Relaxed structures from a DFT study of interstitial H in Te (P3121)

They can include metastable forms and reference structures, such as a clean host or a free molecule. Learned potentials proposed many of the starting structures, and made any amorphous part.

A periodic cell (HTe54, charge +1), relaxed in r2SCAN+rVV10:
55
Lattice="-13.4167 0 0 -6.7084 -11.6192 0 -6.7084 3.8731 11.8911" pbc="T T T"
Te -14.011 -8.752 0.009
Te -9.587 -8.787 0.003
Te -5.117 -8.816 0.014
Te -7.314 -4.978 0.002
Te -11.812 -4.931 0.009
Te -2.868 -4.947 0.005
Te -5.118 -1.045 0
H -10.698 -0.48 0.75
Te -16.73 -7.731 1.988
Te -12.247 -7.694 2
Te -7.799 -7.714 1.991
Te -14.507 -3.855 1.98
Te -10.027 -3.853 1.987
Te -5.52 -3.864 1.975
Te -12.482 0.048 2.025
Te -3.357 0.029 1.986
Te -7.624 0.109 2.094
Te -18.489 -6.675 3.932
Te -14.027 -6.667 3.939
Te -9.544 -6.66 3.937
Te -16.268 -2.82 3.933
Te -11.778 -2.839 3.946
Te -7.276 -2.821 3.932
Te -9.525 1.064 3.934
Te -14.179 1.125 4.038
Te -5.102 1.076 3.967
Te -18.521 -8.777 5.946
Te -16.286 -4.921 5.949
Te -7.306 -4.907 5.938
Te -14.084 -1.065 5.947
Te -9.538 -1.043 5.94
Te -14.055 -8.779 5.963
Te -9.554 -8.767 5.956
Te -11.822 -4.946 5.951
Te -5.11 -1.063 5.965
Te -21.133 -7.701 7.914
Te -16.731 -7.715 7.93
Te -12.302 -7.708 7.95
Te -14.497 -3.851 7.928
Te -9.996 -3.893 7.933
Te -18.935 -3.83 7.931
Te -16.724 0.021 7.935
Te -12.19 -0.044 7.855
Te -7.754 0.022 7.931
Te -22.906 -6.58 9.796
Te -13.927 0.92 9.826
Te -18.495 -6.67 9.875
Te -14.07 -6.667 9.89
Te -11.768 -2.866 9.9
Te -20.707 -2.794 9.877
Te -16.253 -2.812 9.885
Te -9.538 1.025 9.869
Te -18.466 1.053 9.903
Te -15.977 2.838 11.815
Te -7.45 2.819 11.889

A periodic cell (HTe54, charge -1), relaxed in r2SCAN+rVV10:
55
Lattice="-13.4167 0 0 -6.7084 -11.6192 0 -6.7084 3.8731 11.8911" pbc="T T T"
Te -13.971 -8.81 0.006
Te -9.502 -8.828 0.038
Te -16.229 -4.936 0.021
Te -7.283 -4.891 0.015
Te -14.014 -1.132 0.03
Te -9.527 -1.061 0.009
Te -5.046 -1.109 0.049
Te -7.69 -7.442 1.911
Te -12.256 0.082 1.948
Te -16.701 -7.705 1.97
Te -12.203 -7.702 1.979
Te -14.464 -3.869 2.013
Te -5.448 -3.764 1.984
Te -9.987 -3.734 1.978
Te -3.199 0.036 2.004
Te -7.733 0.059 1.971
Te -20.733 -10.214 3.715
Te -18.427 -6.63 3.92
Te -9.469 -6.507 3.869
Te -7.217 -2.724 3.914
Te -9.503 1.089 3.929
Te -4.977 1.084 3.928
Te -13.957 -6.704 3.95
Te -16.152 -2.878 4.019
Te -11.771 -2.757 3.966
H -14.051 -0.073 4.95
Te -18.629 -8.948 5.907
Te -22.871 -8.7 5.898
Te -20.66 -4.858 5.93
Te -9.511 -1.028 5.944
Te -13.976 -8.836 5.957
Te -16.335 -5.205 6.027
Te -11.707 -4.926 5.954
Te -18.417 -1.016 5.958
Te -14.091 -1.488 6.204
Te -16.775 -7.866 7.913
Te -12.195 -7.757 7.93
Te -21.125 -7.679 7.91
Te -18.892 -3.831 7.933
Te -9.947 -3.822 7.927
Te -16.622 0.032 7.934
Te -12.281 0.03 7.88
Te -7.723 0.041 7.937
Te -14.513 -4.211 8.03
Te -22.881 -6.659 9.866
Te -18.408 -6.717 9.913
Te -14.006 -6.74 9.877
Te -16.171 -2.902 9.91
Te -20.643 -2.768 9.877
Te -11.705 -2.784 9.86
Te -18.42 1.107 9.861
Te -13.968 1.114 9.861
Te -9.496 1.094 9.871
Te -25.184 -4.92 11.878
Te -18.428 -1.032 11.873

A periodic cell (HTe54, atomic moments summing to 0.6 μB), relaxed in r2SCAN+rVV10:
55
Lattice="-13.4167 0 0 -6.7084 -11.6192 0 -6.7084 3.8731 11.8911" pbc="T T T"
Te -13.978 -8.798 0.006
Te -9.537 -8.829 0.004
Te -16.23 -4.93 0.01
Te -7.285 -4.892 0
Te -14.005 -1.101 0.018
Te -5.062 -1.093 0.031
Te -9.52 -1.045 0.006
Te -7.724 -7.52 1.904
Te -12.229 0.083 1.923
Te -16.682 -7.705 1.975
Te -12.201 -7.714 1.981
Te -14.46 -3.877 2.007
Te -9.973 -3.787 1.983
Te -5.465 -3.799 1.986
Te -7.727 0.042 1.983
Te -3.251 0.037 1.982
Te -20.701 -10.22 3.678
Te -13.957 -6.716 3.947
Te -18.426 -6.641 3.923
Te -9.497 -6.564 3.914
Te -7.23 -2.755 3.933
Te -9.489 1.07 3.938
Te -5.004 1.075 3.935
Te -16.183 -2.896 4.003
Te -11.742 -2.819 3.963
H -13.991 -0.039 4.932
Te -18.54 -8.836 5.923
Te -9.478 -8.711 5.905
Te -20.675 -4.872 5.941
Te -13.983 -8.83 5.952
Te -16.305 -5.113 5.984
Te -11.729 -4.949 5.962
Te -18.442 -1.032 5.957
Te -9.513 -1.044 5.951
Te -14.058 -1.441 6.217
Te -16.729 -7.794 7.924
Te -21.127 -7.679 7.913
Te -12.191 -7.742 7.923
Te -18.9 -3.834 7.934
Te -9.946 -3.836 7.928
Te -16.661 0.024 7.94
Te -12.259 -0.001 7.926
Te -7.724 0.037 7.931
Te -14.482 -4.093 8.021
Te -22.887 -6.666 9.872
Te -18.43 -6.704 9.909
Te -13.976 -6.727 9.887
Te -16.206 -2.871 9.914
Te -20.652 -2.784 9.882
Te -11.709 -2.797 9.875
Te -18.431 1.099 9.867
Te -13.977 1.098 9.87
Te -9.496 1.074 9.876
Te -25.169 -4.907 11.879
Te -18.444 -1.031 11.881

A periodic cell (HTe54, atomic moments summing to 0.6 μB), relaxed in r2SCAN+rVV10:
55
Lattice="-13.4167 0 0 -6.7084 -11.6192 0 -6.7084 3.8731 11.8911" pbc="T T T"
Te -16.245 -4.908 0.001
Te -12.246 0.304 1.836
Te -12.247 -7.732 1.973
Te -7.783 -7.66 1.954
Te -16.673 -7.65 1.954
Te -14.437 -3.851 1.976
Te -10.024 -3.872 1.959
Te -5.527 -3.82 1.953
Te -7.762 0.039 1.962
Te -3.295 0.042 1.952
H -12.074 -1.385 2.95
Te -9.552 -6.661 3.933
Te -18.449 -6.612 3.894
Te -16.207 -2.796 3.911
Te -7.287 -2.802 3.917
Te -9.512 1.071 3.918
Te -5.047 1.052 3.92
Te -14.023 1.202 3.885
Te -13.987 -6.747 3.956
Te -11.783 -2.912 3.975
Te -14.082 -8.947 5.947
Te -22.952 -8.804 5.93
Te -18.48 -8.727 5.906
Te -16.242 -4.905 5.93
Te -7.312 -4.915 5.926
Te -18.488 -1.069 5.929
Te -9.586 -1.101 5.949
Te -13.983 -0.967 5.86
Te -11.848 -5.229 6.142
Te -12.258 -7.876 7.942
Te -21.159 -7.706 7.901
Te -16.702 -7.694 7.897
Te -10.051 -3.868 7.893
Te -18.941 -3.833 7.907
Te -14.46 -3.842 7.903
Te -16.702 0.011 7.9
Te -7.774 -0.009 7.914
Te -12.226 0.076 7.878
Te -16.234 -2.772 9.844
Te -11.774 -2.717 9.816
Te -18.472 1.059 9.844
Te -13.985 1.096 9.842
Te -22.916 -6.674 9.856
Te -14.004 -6.705 9.859
Te -18.458 -6.649 9.851
Te -20.702 -2.789 9.853
Te -9.5 1.087 9.882
Te -11.767 -4.8 11.834
Te -7.328 2.82 11.839
Te -20.724 -4.92 11.878
Te -16.254 -4.904 11.854
Te -18.504 -1.084 11.889
Te -14.031 -1.024 11.865
Te -16.259 2.845 11.876
Te -11.78 2.831 11.87

A periodic cell (HTe54, charge -1), relaxed in r2SCAN+rVV10:
55
Lattice="-13.4167 0 0 -6.7084 -11.6192 0 -6.7084 3.8731 11.8911" pbc="T T T"
Te -18.473 -8.753 0.024
Te -7.314 -4.937 0.016
Te -0.596 -0.986 0.004
Te -9.748 -1.398 0.081
H -14.374 -10.238 1.046
Te -12.365 -7.72 1.903
Te -16.666 -7.692 1.993
Te -7.775 -7.701 1.989
Te -10.176 -4.04 1.952
Te -5.537 -3.877 1.994
Te -14.469 -3.801 1.972
Te -12.238 0.035 2.005
Te -3.32 0.082 1.971
Te -7.93 -0.443 2.125
Te -18.453 -6.663 3.935
Te -14.01 -6.681 3.92
Te -9.559 -6.672 3.927
Te -16.22 -2.772 3.922
Te -13.991 1.106 3.939
Te -5.087 1.093 3.906
Te -11.76 -2.889 3.969
Te -7.348 -2.945 3.976
Te -9.533 0.909 4.008
Te -18.457 -8.779 5.937
Te -5.143 -1.067 5.931
Te -14.064 -8.859 6.006
Te -9.612 -8.83 5.956
Te -20.778 -5.044 6.008
Te -11.822 -5.024 6
Te -16.256 -4.909 5.954
Te -9.575 -1.152 6.023
Te -14.02 -1.037 5.958
Te -12.223 -7.666 7.935
Te -16.703 -7.612 7.913
Te -19.014 -3.777 7.907
Te -14.473 -3.8 7.923
Te -16.795 0.032 7.909
Te -12.247 0.052 7.939
Te -7.724 0.222 7.902
Te -21.264 -7.77 7.955
Te -9.967 -3.851 7.972
Te -20.785 -2.563 9.727
Te -9.512 1.222 9.832
Te -18.502 -6.586 9.851
Te -13.978 -6.614 9.873
Te -16.257 -2.771 9.867
Te -11.735 -2.787 9.894
Te -18.529 1.091 9.861
Te -14.019 1.052 9.894
Te -22.963 -6.787 9.964
Te -20.921 -5.016 11.846
Te -18.767 -1.282 11.811
Te -16.259 -4.882 11.883
Te -9.518 -0.936 11.853
Te -11.783 2.904 11.875

A periodic cell (HTe54, charge -1), relaxed in r2SCAN+rVV10:
55
Lattice="-13.4167 0 0 -6.7084 -11.6192 0 -6.7084 3.8731 11.8911" pbc="T T T"
Te -9.491 -8.807 0.05
Te -16.183 -4.847 0.028
Te -7.257 -4.832 0.014
Te -9.646 -1.113 0.003
Te -5.028 -0.999 0.019
Te -11.905 -5.246 0.119
Te -13.941 -0.997 0.054
H -9.837 -2.488 1.082
Te -7.815 0.054 1.949
Te -12.341 -7.89 1.992
Te -16.654 -7.656 2.007
Te -7.717 -7.742 2.031
Te -14.416 -3.82 2.034
Te -5.497 -3.789 2.002
Te -12.147 0.076 2.016
Te -3.256 0.052 2.021
Te -10.091 -4.295 2.155
Te -7.259 -2.769 3.937
Te -9.533 -6.805 4.011
Te -13.936 -6.729 4.002
Te -18.404 -6.634 3.96
Te -11.697 -2.934 4.04
Te -16.169 -2.76 3.975
Te -13.932 1.088 3.963
Te -9.486 1.098 3.956
Te -5.032 1.09 3.966
Te -22.963 -8.913 6.041
Te -13.994 -8.858 6.03
Te -18.448 -8.782 5.987
Te -20.743 -4.934 5.97
Te -16.198 -4.911 5.991
Te -18.501 -1.081 5.992
Te -9.517 -1.075 6.033
Te -13.934 -1.035 5.963
Te -11.738 -4.981 6.059
Te -21.207 -7.633 7.939
Te -18.973 -3.834 7.939
Te -9.892 -3.62 7.936
Te -12.184 0.14 7.939
Te -16.661 -7.669 7.953
Te -12.147 -7.703 8.003
Te -14.427 -3.815 7.968
Te -16.728 -0.012 7.986
Te -7.689 0.109 7.965
Te -22.968 -6.408 9.758
Te -18.443 -6.632 9.896
Te -13.917 -6.641 9.924
Te -20.693 -2.761 9.891
Te -16.201 -2.819 9.926
Te -11.687 -2.633 9.861
Te -9.444 1.149 9.901
Te -13.98 1.17 9.877
Te -18.404 0.975 10.005
Te -20.931 -5.116 11.849
Te -25.111 -4.795 11.887

A periodic cell (HTe117, charge +1), relaxed in r2SCAN+rVV10:
118
Lattice="11.1806 11.6192 5.9455 -11.1806 11.6192 -5.9455 -6.7084 11.6192 11.8911" pbc="T T T"
Te -10.187 11.66 -3.903
Te -5.043 8.761 -1.972
Te -7.274 12.641 -1.969
Te -9.532 16.505 -1.989
Te -5.054 16.519 -1.981
Te -5.069 6.703 0.004
Te -0.597 6.698 -0.005
Te -7.294 10.581 0.009
Te -2.833 10.564 0.015
Te -9.528 14.451 0.001
Te -5.051 14.465 0.006
Te -0.584 14.482 0.016
Te -11.755 18.311 -0.027
Te -7.295 18.314 -0.013
Te -2.829 18.33 0.005
Te -0.66 22.209 -0.003
Te -9.887 19.292 1.906
Te -1.077 3.871 1.989
Te 3.435 3.862 1.983
Te -3.282 7.736 1.988
Te 1.19 7.727 1.973
Te -5.515 11.616 1.988
Te -1.047 11.612 1.986
Te 3.413 11.604 1.983
Te -12.209 15.483 1.99
Te -7.732 15.463 1.976
Te -3.268 15.492 1.991
Te 1.204 15.498 1.999
Te -5.505 19.344 1.979
Te -14.45 19.364 1.987
Te -1.057 19.375 1.986
Te 3.416 19.4 1.989
Te -3.332 23.231 1.988
Te -11.663 20.261 3.894
Te -2.851 4.919 3.961
Te -5.065 8.779 3.97
Te -0.592 8.761 3.954
Te 3.871 8.766 3.953
Te -7.304 12.637 3.97
Te -2.828 12.646 3.963
Te 1.633 12.646 3.965
Te 6.099 12.64 3.966
Te -9.526 16.479 3.96
Te -5.061 16.497 3.975
Te -0.59 16.536 3.967
Te 3.872 16.525 3.968
Te -7.294 20.365 3.955
Te -2.848 20.395 3.963
Te 1.632 20.407 3.974
Te -5.109 24.266 3.975
Te -0.745 24.351 4.078
Te -13.706 22.236 5.842
Te -2.832 10.587 5.938
Te 1.63 10.584 5.943
Te 6.085 10.577 5.944
Te -5.082 14.431 5.949
Te -0.585 14.471 5.942
Te 3.869 14.462 5.944
Te 8.331 14.453 5.945
Te -11.747 18.289 5.947
Te -7.304 18.314 5.943
Te -2.826 18.34 5.943
Te -9.544 22.22 5.94
Te -7.306 26.09 5.949
Te -7.31 10.57 5.951
Te -9.547 14.437 5.952
Te 1.649 18.345 5.951
Te -5.09 22.203 5.953
Te -0.634 22.228 5.98
Te -2.841 26.083 5.957
H -15.116 22.781 6.674
Te -5.543 11.619 7.931
Te -1.035 11.636 7.891
Te 3.413 11.62 7.926
Te -7.768 15.484 7.929
Te -3.286 15.46 7.94
Te 1.2 15.501 7.927
Te 5.649 15.49 7.929
Te -9.973 19.349 7.93
Te -5.521 19.346 7.926
Te -1.047 19.369 7.927
Te 3.431 19.369 7.934
Te -7.757 23.232 7.924
Te -3.309 23.234 7.941
Te 1.175 23.238 7.941
Te -9.963 27.128 7.932
Te -5.528 27.112 7.938
Te -12.056 23.326 8.046
Te -2.797 12.783 9.815
Te -7.33 12.656 9.906
Te 1.638 12.667 9.902
Te -9.549 16.515 9.911
Te -5.075 16.506 9.926
Te -0.581 16.544 9.909
Te 3.873 16.531 9.911
Te -7.301 20.378 9.906
Te -2.837 20.387 9.912
Te 1.643 20.397 9.916
Te -9.54 24.265 9.929
Te -5.089 24.263 9.925
Te -0.608 24.258 9.924
Te -2.821 28.122 9.914
Te -7.298 28.153 9.926
Te -5.04 32.02 9.919
Te -5.076 14.455 11.908
Te -0.56 14.497 11.893
Te -2.83 18.326 11.892
Te 1.649 18.338 11.899
Te 6.113 18.344 11.901
Te -5.077 22.192 11.893
Te -0.605 22.193 11.897
Te -2.832 26.072 11.898
Te -5.057 29.966 11.9
Te -1.049 19.357 13.87
Te 3.433 19.363 13.883
Te 1.177 23.229 13.879
Te -1.05 27.11 13.879
Te 1.644 20.393 15.86

A periodic cell (HTe117, charge -1), relaxed in r2SCAN+rVV10:
118
Lattice="11.1806 11.6192 5.9455 -11.1806 11.6192 -5.9455 -6.7084 11.6192 11.8911" pbc="T T T"
Te -10.027 11.638 -3.967
Te -5.072 8.797 -1.982
Te -7.323 12.609 -1.974
Te -5.069 16.503 -1.974
Te -9.529 16.573 -2.001
Te -9.637 14.436 -0.085
Te -5.059 6.737 0.002
Te -0.63 6.786 -0.025
Te -7.336 10.55 0.011
Te -2.816 10.607 -0.017
Te -5.075 14.435 -0.003
Te -0.592 14.466 -0.006
Te -7.307 18.324 0.013
Te -2.829 18.317 0.017
Te -11.765 18.364 -0.005
Te -0.605 22.21 -0.003
Te -1.079 4.223 1.872
Te -7.829 15.44 1.938
Te -12.227 15.504 1.945
Te 3.419 3.841 1.99
Te -3.305 7.83 1.977
Te 1.178 7.797 1.973
Te -5.542 11.605 1.976
Te -1.039 11.641 1.966
Te 3.432 11.622 1.973
Te -3.299 15.475 1.978
Te 1.19 15.484 1.983
Te -1.051 19.335 2.019
Te -14.467 19.372 1.985
Te -9.989 19.371 1.995
Te -5.52 19.359 1.996
Te 3.357 19.383 2.03
Te -3.201 23.282 2.007
Te -0.623 24.636 3.678
Te -2.862 5.061 3.917
Te -7.319 12.662 3.945
Te -9.552 16.506 3.944
Te -5.098 8.82 3.969
Te -0.587 8.822 3.96
Te 3.872 8.768 3.973
Te -2.83 12.646 3.955
Te 6.139 12.638 4.005
Te 1.654 12.651 3.958
Te -5.089 16.496 3.955
Te -0.599 16.486 3.974
Te 3.873 16.534 3.971
Te -11.775 20.386 3.983
Te -7.304 20.411 3.963
Te -5.02 24.273 3.965
Te -2.793 20.322 4.05
Te 1.545 20.383 4.051
H -0.651 23.215 4.954
Te -7.319 10.597 5.937
Te -5.107 14.412 5.933
Te -9.553 14.454 5.936
Te 8.37 14.584 5.928
Te -7.305 18.347 5.935
Te -5.03 22.21 5.944
Te -7.297 26.083 5.949
Te -2.788 26.131 5.859
Te -2.837 10.587 5.952
Te 1.657 10.598 5.957
Te 6.157 10.582 5.991
Te -0.601 14.408 5.959
Te 3.879 14.464 5.958
Te -2.875 18.149 5.989
Te -11.769 18.318 5.964
Te 1.633 18.253 5.977
Te -14.011 22.136 5.981
Te -9.519 22.218 5.954
Te -0.645 21.803 6.232
Te -5.535 11.605 7.928
Te -1.054 11.592 7.948
Te 3.433 11.636 7.935
Te -3.33 15.398 7.938
Te 1.158 15.438 7.95
Te -7.772 15.501 7.905
Te 5.656 15.51 7.931
Te 3.394 19.346 7.934
Te -9.99 19.386 7.925
Te -5.513 19.361 7.912
Te -3.209 23.198 7.903
Te 1.134 23.181 7.931
Te -7.733 23.296 7.907
Te -9.992 27.102 7.939
Te -5.499 27.122 7.914
Te -1.099 18.99 8.041
Te -12.239 23.171 7.956
Te -7.314 12.65 9.908
Te -2.837 12.6 9.942
Te 1.629 12.664 9.919
Te -0.662 16.447 9.941
Te -5.087 16.486 9.919
Te 3.87 16.525 9.916
Te -9.551 16.597 9.863
Te -2.819 20.269 9.928
Te 1.612 20.383 9.911
Te -7.269 20.483 9.851
Te -0.607 24.245 9.918
Te -9.521 24.301 9.888
Te -5.019 24.297 9.864
Te -7.277 28.149 9.903
Te -2.818 28.143 9.899
Te -5.075 32.006 9.916
Te -5.042 22.228 11.843
Te -5.086 14.434 11.906
Te -2.861 18.258 11.938
Te 1.623 18.323 11.889
Te 6.103 18.358 11.893
Te -0.598 22.191 11.905
Te -2.833 26.08 11.885
Te -5.076 29.949 11.911
Te -0.579 14.365 11.953
Te -1.064 19.337 13.892
Te 3.395 19.365 13.869
Te 1.182 23.229 13.886
Te -1.062 27.104 13.88
Te 1.622 20.382 15.87

A periodic cell (HTe117, atomic moments summing to 0.6 μB), relaxed in r2SCAN+rVV10:
118
Lattice="11.1806 11.6192 5.9455 -11.1806 11.6192 -5.9455 -6.7084 11.6192 11.8911" pbc="T T T"
Te -10.02 11.668 -4.008
Te -5.079 8.773 -1.975
Te -7.318 12.612 -1.971
Te -5.075 16.493 -1.97
Te -9.538 16.556 -1.998
Te -9.589 14.462 -0.051
Te -5.071 6.712 0.003
Te -0.612 6.757 -0.027
Te -7.327 10.553 0.012
Te -2.826 10.585 -0.007
Te -5.074 14.429 0.001
Te -0.597 14.454 -0.001
Te -11.772 18.345 0.001
Te -7.307 18.322 0.006
Te -2.826 18.312 0.013
Te -0.608 22.212 -0.025
Te -1.081 4.096 1.887
Te 3.417 3.849 1.983
Te -3.299 7.768 1.982
Te 1.179 7.761 1.979
Te -5.537 11.598 1.979
Te -1.048 11.616 1.976
Te 3.424 11.608 1.976
Te -12.224 15.484 1.965
Te -7.797 15.452 1.96
Te -3.293 15.465 1.981
Te 1.189 15.476 1.984
Te -1.046 19.34 2.003
Te -14.461 19.357 1.986
Te -9.987 19.361 1.989
Te -5.521 19.352 1.985
Te 3.386 19.364 2.009
Te -3.261 23.256 1.981
Te -0.618 24.62 3.669
Te -2.867 4.989 3.954
Te -5.084 8.784 3.969
Te -0.599 8.791 3.966
Te 3.869 8.761 3.968
Te -7.315 12.645 3.955
Te -2.833 12.632 3.965
Te 1.644 12.637 3.96
Te 6.124 12.631 3.987
Te -9.553 16.501 3.956
Te -5.075 16.5 3.963
Te -0.602 16.486 3.969
Te 3.872 16.515 3.967
Te -2.809 20.337 4.017
Te -11.776 20.373 3.975
Te -7.307 20.392 3.96
Te 1.592 20.356 4.017
Te -5.057 24.261 3.961
H -0.594 23.218 4.951
Te -7.31 10.584 5.94
Te 1.645 10.583 5.947
Te -9.551 14.446 5.94
Te -5.092 14.428 5.939
Te 8.342 14.527 5.91
Te -7.315 18.331 5.932
Te -9.536 22.198 5.947
Te -5.058 22.201 5.943
Te -7.309 26.067 5.948
Te -2.803 26.102 5.894
Te -2.832 10.575 5.952
Te 6.125 10.567 5.967
Te -0.603 14.42 5.951
Te 3.866 14.453 5.951
Te -2.877 18.213 5.957
Te -11.78 18.312 5.957
Te 1.631 18.262 5.968
Te -14.018 22.15 5.967
Te -0.631 21.82 6.241
Te -5.524 11.602 7.923
Te -1.049 11.598 7.941
Te 3.426 11.617 7.927
Te -3.311 15.445 7.926
Te -7.77 15.494 7.908
Te 1.168 15.455 7.938
Te 5.644 15.495 7.926
Te 3.4 19.335 7.937
Te -10.002 19.369 7.927
Te -5.535 19.363 7.912
Te -12.24 23.191 7.947
Te -3.268 23.204 7.928
Te -7.754 23.255 7.917
Te -10.004 27.077 7.941
Te -5.517 27.101 7.92
Te -1.096 19.109 8.026
Te 1.143 23.153 7.971
Te -7.31 12.649 9.893
Te -2.835 12.605 9.932
Te 1.635 12.639 9.911
Te -5.083 16.515 9.902
Te -0.632 16.455 9.938
Te 3.864 16.509 9.916
Te -9.554 16.567 9.869
Te -2.847 20.311 9.945
Te -7.297 20.448 9.871
Te 1.622 20.355 9.931
Te -0.616 24.234 9.939
Te -9.539 24.271 9.905
Te -5.06 24.284 9.886
Te -7.295 28.133 9.908
Te -2.821 28.128 9.903
Te -5.068 31.995 9.914
Te -0.597 14.382 11.93
Te -5.081 14.458 11.879
Te -2.851 18.273 11.931
Te 1.634 18.294 11.906
Te 6.111 18.334 11.892
Te -5.056 22.213 11.864
Te -0.601 22.18 11.916
Te -2.836 26.07 11.888
Te -5.072 29.938 11.899
Te -1.059 19.332 13.89
Te 3.413 19.351 13.875
Te 1.186 23.222 13.885
Te -1.057 27.098 13.875
Te 1.63 20.369 15.868

A periodic cell (HTe54, charge +1), relaxed in r2SCAN+rVV10:
55
Lattice="-13.4167 0 0 -6.7084 -11.6192 0 -6.7084 3.8731 11.8911" pbc="T T T"
Te -14.017 -8.793 0.008
Te -9.569 -8.807 0.01
Te -11.8 -4.953 0.009
Te -16.253 -4.93 0.018
Te -7.306 -4.945 0.016
Te -5.078 -1.061 0.017
Te -11.898 -0.174 1.704
Te -16.681 -7.724 1.99
Te -12.253 -7.723 1.99
Te -7.796 -7.741 2.011
Te -14.469 -3.857 1.994
Te -9.963 -3.917 1.974
Te -5.505 -3.869 1.995
Te -7.698 0.006 1.999
Te -3.342 0.041 2.016
H -13.124 0.534 2.961
Te -18.456 -6.683 3.937
Te -14.013 -6.685 3.937
Te -9.553 -6.639 3.922
Te -16.248 -2.818 3.946
Te -11.712 -2.835 3.918
Te -7.274 -2.843 3.948
Te -9.504 1.015 3.927
Te -5.127 1.048 3.972
Te -14.339 1.265 4.237
Te -16.255 -4.92 5.95
Te -11.783 -4.914 5.942
Te -18.486 -8.76 5.978
Te -14.042 -8.806 5.952
Te -9.626 -8.746 6.009
Te -20.719 -4.929 5.957
Te -18.526 -1.08 5.965
Te -9.537 -1.069 5.954
Te -14.084 -0.985 5.993
Te -12.267 -7.751 7.943
Te -16.693 -7.723 7.929
Te -18.936 -3.862 7.94
Te -14.475 -3.854 7.928
Te -9.983 -3.872 7.937
Te -16.716 -0.014 7.934
Te -12.211 0.017 7.916
Te -7.76 0.01 7.943
Te -21.14 -7.715 7.958
Te -22.936 -6.657 9.86
Te -18.488 -6.699 9.884
Te -14 -6.712 9.912
Te -20.706 -2.82 9.886
Te -16.234 -2.831 9.884
Te -11.746 -2.819 9.897
Te -18.478 1.026 9.892
Te -13.979 1.016 9.885
Te -9.531 1.044 9.897
Te -16.171 2.787 11.846
Te -25.158 -4.917 11.879
Te -20.666 2.783 11.865

A periodic cell (HTe117, charge -1), relaxed in r2SCAN+rVV10:
118
Lattice="11.1806 11.6192 5.9455 -11.1806 11.6192 -5.9455 -6.7084 11.6192 11.8911" pbc="T T T"
Te -10.029 11.588 -3.975
Te -9.534 16.535 -2.008
Te -5.114 16.519 -1.992
Te -5.149 8.627 -1.908
Te -7.338 12.528 -1.95
Te -0.607 6.717 0.011
Te -2.869 10.574 -0.002
Te -9.538 14.442 -0.028
Te -5.099 14.438 0.004
Te -0.644 14.447 -0.015
Te -11.787 18.329 0.007
Te -7.325 18.327 0.003
Te -2.868 18.307 -0.01
Te -0.631 22.2 -0.013
Te -5.047 6.571 0.098
Te -7.356 10.5 0.062
Te -1.038 3.928 1.971
Te 3.432 3.854 1.957
Te -3.277 7.746 2.011
Te 1.196 7.746 1.976
Te -5.552 11.586 2.007
Te -1.089 11.613 1.975
Te 3.408 11.62 1.98
Te -12.238 15.505 1.972
Te -7.764 15.482 1.979
Te -3.317 15.476 1.985
Te 1.141 15.457 1.974
Te 3.346 19.249 1.984
Te -14.496 19.346 1.982
Te -10.007 19.358 1.991
Te -5.553 19.354 1.993
Te -1.079 19.36 1.956
Te -3.286 23.237 1.985
Te -2.829 4.942 3.948
Te -2.852 20.441 3.932
Te -0.59 24.325 3.923
Te -5.085 8.766 3.968
Te -0.588 8.795 3.958
Te 3.871 8.783 3.95
Te -2.867 12.649 3.97
Te -7.323 12.651 3.978
Te 1.619 12.655 3.962
Te 6.103 12.651 3.975
Te -9.543 16.529 3.956
Te -5.063 16.517 4.003
Te -0.635 16.524 3.951
Te 3.856 16.485 3.985
Te -11.802 20.371 3.973
Te -7.323 20.429 3.971
Te 1.591 20.354 3.968
Te -5.078 24.282 3.969
Te -9.571 22.18 5.949
Te -7.343 26.046 5.95
Te -2.837 26.088 5.939
Te -2.85 10.564 5.965
Te 1.621 10.58 5.958
Te 6.113 10.565 5.961
Te -5.026 14.45 5.999
Te 3.878 14.384 5.974
Te -9.534 14.461 5.957
Te -0.613 14.457 5.955
Te 8.362 14.453 5.954
Te -11.787 18.276 5.966
Te -7.316 18.343 5.972
Te 1.605 18.28 5.963
Te -2.825 18.413 5.95
Te -14.112 21.981 5.987
Te -5.063 22.214 5.96
Te -0.652 22.217 5.958
H -12.048 24.625 7.023
Te -5.546 11.592 7.936
Te 3.385 11.619 7.944
Te -7.749 15.505 7.929
Te 1.15 15.508 7.934
Te 3.393 19.33 7.937
Te -5.528 19.375 7.939
Te -1.068 19.65 7.852
Te -7.804 23.233 7.918
Te -3.306 23.325 7.927
Te 1.158 23.272 7.931
Te -10.085 27.103 7.887
Te -5.559 27.097 7.918
Te -1.071 11.58 7.964
Te 5.646 15.404 7.959
Te -3.203 15.523 7.979
Te -10.031 19.306 7.954
Te -12.356 22.766 8.077
Te -0.612 16.8 9.702
Te -7.332 12.668 9.893
Te 1.575 12.673 9.913
Te -9.556 16.528 9.913
Te -5.044 16.53 9.912
Te 3.85 16.501 9.912
Te -7.32 20.413 9.912
Te 1.613 20.443 9.883
Te -2.862 20.547 9.858
Te -9.6 24.263 9.889
Te -5.11 24.322 9.904
Te -0.606 24.326 9.907
Te -2.848 28.147 9.901
Te -7.36 28.157 9.876
Te -5.12 31.993 9.89
Te -2.825 12.563 9.997
Te 1.479 18.25 11.768
Te -2.81 18.368 11.814
Te -5.078 14.446 11.891
Te -0.718 14.396 11.918
Te 6.087 18.304 11.895
Te -5.085 22.22 11.888
Te -0.603 22.21 11.889
Te 3.85 22.167 11.9
Te -2.846 26.07 11.901
Te -5.139 29.881 11.872
Te 3.307 19.293 13.802
Te -1.064 19.355 13.838
Te 1.176 23.228 13.879
Te -1.061 27.076 13.891
Te 1.61 20.37 15.821
